Relaxed structures: La2BiO2

The amount of C in La2BiO2 was varied, by putting it in place of one O atom in cells of 25 and 10 atoms. In each cell the atoms and the lattice relaxed.

C substituting for O in La2BiO2 (I4/mmm), 10% C, relaxed in PBEsol (VASP):
25
Lattice="4.0314 8.0644 -0.0009 -8.064 4.0328 -0.0004 2.0163 -6.0495 7.1827" pbc="T T T"
Bi -0.018 0.038 0
Bi -0.005 8.033 -0.001
La -6.051 2.015 2.363
La -1.993 2.019 2.396
La 2.014 2.009 2.387
La 1.982 6.046 2.39
La -2.021 6.052 2.394
O -0.023 -2.009 3.518
O -4.018 2.007 3.527
O 1.978 -0.053 3.588
O -2.021 -0.001 3.589
O -1.968 3.996 3.591
O 1.959 4.066 3.58
C -4.037 6.046 3.591
O -1.985 8.117 3.593
O -0.01 1.997 3.651
O 0.005 6.067 3.657
La -4.039 0.028 4.787
La 0 -0.029 4.78
La -4.032 4.032 4.79
La -0.002 4.03 4.813
La 4.02 4.031 4.784
Bi -1.962 -2.013 7.177
Bi 1.987 -2.02 7.179
Bi -2.038 2.014 7.173

C substituting for O in La2BiO2 (I4/mmm), 25% C, relaxed in PBEsol (VASP):
10
Lattice="-4.2054 4.0708 0 4.2064 4.0718 0 2.1032 2.0359 -7.2348" pbc="T T T"
Bi 1.971 2.541 -7.217
Bi 2.188 5.612 -7.217
La -0.019 4.085 -4.75
La 4.178 4.068 -4.75
O 2.08 8.148 -3.663
C 2.079 4.077 -3.622
O -0.023 6.112 -3.554
O 4.183 6.112 -3.608
La 2.059 2.031 -2.467
La 2.1 6.122 -2.467

C substituting for O in La2BiO2 (I4/mmm), 25% C, relaxed in r2SCAN (VASP):
10
Lattice="-4.246 4.115 0 4.2667 4.1362 0 2.1333 2.0681 -7.4583" pbc="T T T"
Bi 2.134 2.627 -7.447
Bi 2.095 5.645 -7.447
La 0.009 4.145 -4.856
La 4.22 4.127 -4.856
O 2.125 8.261 -3.786
C 2.114 4.136 -3.705
O -0.009 6.193 -3.658
O 4.248 6.204 -3.736
La 2.078 2.071 -2.581
La 2.151 6.201 -2.581
